Relaxed structures: ScInAl2N4

In ScInAl2N4, every Al atom was replaced by Ga or Y. Each began in the structure of ScInAl2N4, and the atoms and the lattice relaxed within its symmetry.

ScInAl2N4 (C2/m), relaxed in optB88-vdW (VASP):
{"group": "C2/m", "cell": {"a": 10.269, "b": 3.078, "c": 5.282, "beta": 99.76}, "sites": [["Al", "4i", 0.2497, 0, 0.2505], ["In", "2b", 0, 0.5, 0], ["N", "4i", 0.137, 0.5, 0.3857], ["N", "4i", 0.1417, 0, 0.8777], ["Sc", "2c", 0, 0, 0.5]]}

ScInY2N4 (C2/m), relaxed in optB88-vdW (VASP):
{"group": "C2/m", "cell": {"a": 11.018, "b": 3.376, "c": 5.859, "beta": 99.81}, "sites": [["In", "2b", 0, 0.5, 0], ["N", "4i", 0.1205, 0.5, 0.3862], ["N", "4i", 0.1235, 0, 0.8656], ["Sc", "2c", 0, 0, 0.5], ["Y", "4i", 0.2488, 0, 0.25]]}
